Relaxed structures: Zr2VAl3

In Zr2VAl3, the spins of the V atoms were started parallel, alternating in sign from one plane of V to the next, or absent. Indices refer to the conventional cell of the ordered crystal (R-3m). On the cubic axes of the simpler crystal in which Al and V aren't told apart, (0001) is of the type {111}, (10-10) is of the type {211} and (10-11) is of the type {111}. The atoms, the lattice and the sizes of the moments relaxed in each state.

Zr2VAl3 (R-3m), spins alternating (0001) planes, relaxed in PBEsol:
{"group": "R-3m", "cell": {"a": 5.283, "c": 12.912}, "sites": [["Al", "9d", 0, 0.5, 0.5], ["V", "3a", 0, 0, 0], ["Zr", "6c", 0, 0, 0.3718]]}

Zr2VAl3 (started in R-3m), spins alternating (10-10) planes, relaxed in PBEsol:
{"group": "C2/m", "cell": {"a": 9.107, "b": 5.277, "c": 5.263, "beta": 125.07}, "sites": [["Al", "2c", 0, 0, 0.5], ["Al", "4e", 0.25, 0.25, 0], ["V", "2a", 0, 0, 0], ["Zr", "4i", 0.129, 0.5, 0.3714]]}

Zr2VAl3 (started in R-3m), spins alternating (10-11) planes, relaxed in PBEsol:
{"group": "C2/m", "cell": {"a": 9.102, "b": 5.279, "c": 5.263, "beta": 125.03}, "sites": [["Al", "2c", 0, 0, 0.5], ["Al", "4e", 0.25, 0.25, 0], ["V", "2a", 0, 0, 0], ["Zr", "4i", 0.1288, 0.5, 0.3714]]}

Zr2VAl3 (R-3m), no spin, relaxed in PBEsol:
{"group": "R-3m", "cell": {"a": 5.279, "c": 12.87}, "sites": [["Al", "9d", 0, 0.5, 0.5], ["V", "3a", 0, 0, 0], ["Zr", "6c", 0, 0, 0.3713]]}
